Orthorhombic ZrTeO4F2 from first principles

This crystal was modelled from ZrWO4F2 (Pmmm; itself made from TaO2F by substitution) by replacing W by Te.

How was it computed?
PBE: plane-wave DFT (VASP), gave the structure
PET-OMAD-S: machine-learned potential, relaxed for itself

Computing times, on virtual CPUs of a shared server
Method | k-points | One run
PBE (VASP) | 10×9×5 | 5 min on 2 CPUs
PET-OMAD-S | n/a | under 1 s on 1 CPU
One run is the wall time to compute the 8-atom cell from scratch, at fixed geometry with those k-points, plus any analysis of its bands, orbitals and charges, which differs between methods.

A machine-learned potential finds that this structure, once disturbed, distorts and gains at least 41 meV per atom. The density of states is a broadened average over interpolated bands, and can be 20% or more from the value at the Fermi level itself.

Where are the atoms?
data_ZrTeO4F2
_symmetry_space_group_name_H-M 'Pmmm'
_symmetry_Int_Tables_number 47
_cell_length_a 3.931
_cell_length_b 4.233
_cell_length_c 7.921
_cell_angle_alpha 90
_cell_angle_beta 90
_cell_angle_gamma 90
loop_
_atom_site_label
_atom_site_fract_x
_atom_site_fract_y
_atom_site_fract_z
O1 0.5 0 0
O2 0 0 0.2323
O3 0.5 0 0.5
F1 0 0.5 0
F2 0 0.5 0.5
Zr1 0 0 0.5
Te1 0 0 0

What does the calculation predict?
Method | Formation energy (eV/atom) | Volume per atom (Å³) | Bulk modulus (GPa) | Density of states at E_F (states/eV per atom)
PBE | −1.995 | 16.48 | n/a | 0.21
PET-OMAD-S | n/a | 16.67 | 114 | n/a

It has no band gap in PBE, and the states at the Fermi level are mainly O p.

What is known of its stability?
At 0 K, PET-OMAD-S finds it unstable, with imaginary vibration at the zone centre (down to 135i cm⁻¹).